Orthorhombic BaPb2SrO4 from first principles

This crystal was built from Ba3SrO4 (Cmmm) by replacing 66.7% of the Ba by Pb in an ordered pattern.

Method
We optimised the atoms and lattice with plane-wave HSE06 in our DFT code, keeping the symmetry. For comparison we relaxed it with r2SCAN (our DFT code) and the machine-learned potential MACE-MPA-0.

Computing times, on virtual CPUs of a shared AMD EPYC server
Method | k-points | One run
HSE06 (our DFT code) | 4×4×7 | 63 s on 2 CPUs
r2SCAN (our DFT code) | 4×4×7 | 47 s on 1 CPU
r2SCAN+rVV10 (VASP) | 4×4×7 | not given
MACE-MPA-0 | n/a | under 1 s on 1 CPU
One run is the wall time to compute the 8-atom cell from scratch, at fixed geometry with those k-points, plus any analysis of its bands, orbitals and charges, which differs between methods.

A machine-learned potential finds that this structure, once disturbed, distorts and gains at least 66 meV per atom. Spin-orbit coupling is left out of the properties listed below, though the crystal holds Pb.

Structure
The crystal is orthorhombic (Cmmm). Its primitive cell in POSCAR format:
BaPb2SrO4
1.0
3.7429 -5.243 0
3.7429 5.243 0
0 0 3.7308
O Sr Ba Pb
4 1 1 2
Direct
0.2611 0.2611 0.5
0.7389 0.7389 0.5
0.7446 0.2554 0
0.2554 0.7446 0
0.5 0.5 0
0 0 0
0 0.5 0.5
0.5 0 0.5

Properties
Property | Method and value
Band gap (eV) | HSE06 gives 1.02, r2SCAN gives 0.72
Formation energy (eV/atom) | HSE06 gives −1.746, r2SCAN gives −1.974, MACE-MPA-0 gives −1.918
Volume per atom (Å³) | HSE06 gives 18.30, r2SCAN gives 18.36, MACE-MPA-0 gives 18.96
Bulk modulus (GPa) | HSE06 gives 91, r2SCAN gives 92, MACE-MPA-0 gives 80

In HSE06 the gap is nearly direct. LDA in the program VASP disagrees on the band gap, giving 0.22 eV. PBEsol in our DFT code disagrees on the band gap, giving 0.33 eV.

Stability
At 0 K, PBEsol in our DFT code finds it unstable, with imaginary vibration at the zone centre (down to 201i cm⁻¹).